Relaxed structures: CdCr2Se4

A uniaxial stress strained CdCr2Se4 along [111]. Positive strain is tensile. The atoms and the rest of the lattice relaxed, so that the only stress is the imposed one.

CdCr2Se4 (Fd-3m), -2% uniaxial strain along [111], spin-polarized, relaxed in PBE (VASP):
{"group": "R-3m", "cell": {"a": 7.729, "c": 18.445}, "sites": [["Cd", "6c", 0, 0, 0.3773], ["Cr", "3a", 0, 0, 0], ["Cr", "9d", 0, 0.5, 0.5], ["Se", "6c", 0, 0, 0.2348], ["Se", "18h", 0.0417, 0.5208, 0.7553]]}

CdCr2Se4 (Fd-3m), -1% uniaxial strain along [111], spin-polarized, relaxed in PBE (VASP):
{"group": "R-3m", "cell": {"a": 7.706, "c": 18.633}, "sites": [["Cd", "6c", 0, 0, 0.3761], ["Cr", "3a", 0, 0, 0], ["Cr", "9d", 0, 0.5, 0.5], ["Se", "6c", 0, 0, 0.2345], ["Se", "18h", 0.0418, 0.5209, 0.7553]]}

CdCr2Se4 (Fd-3m), +1% uniaxial strain along [111], spin-polarized, relaxed in PBE (VASP):
{"group": "R-3m", "cell": {"a": 7.662, "c": 19.01}, "sites": [["Cd", "6c", 0, 0, 0.126], ["Cr", "3b", 0, 0, 0.5], ["Cr", "9e", 0, 0.5, 0], ["Se", "6c", 0, 0, 0.2659], ["Se", "18h", 0.0418, 0.5209, 0.2552]]}

CdCr2Se4 (Fd-3m), +2% uniaxial strain along [111], spin-polarized, relaxed in PBE (VASP):
{"group": "R-3m", "cell": {"a": 7.641, "c": 19.198}, "sites": [["Cd", "6c", 0, 0, 0.3729], ["Cr", "3a", 0, 0, 0], ["Cr", "9d", 0, 0.5, 0.5], ["Se", "6c", 0, 0, 0.2339], ["Se", "18h", 0.0419, 0.5209, 0.7552]]}

CdCr2Se4 (Fd-3m), +2% uniaxial strain along [111], other dimensions held, spin-polarized, relaxed in PBE (VASP):
{"group": "R-3m", "cell": {"a": 7.684, "c": 19.198}, "sites": [["Cd", "6c", 0, 0, 0.3734], ["Cr", "3a", 0, 0, 0], ["Cr", "9d", 0, 0.5, 0.5], ["Se", "6c", 0, 0, 0.2338], ["Se", "18h", 0.0423, 0.5212, 0.7552]]}
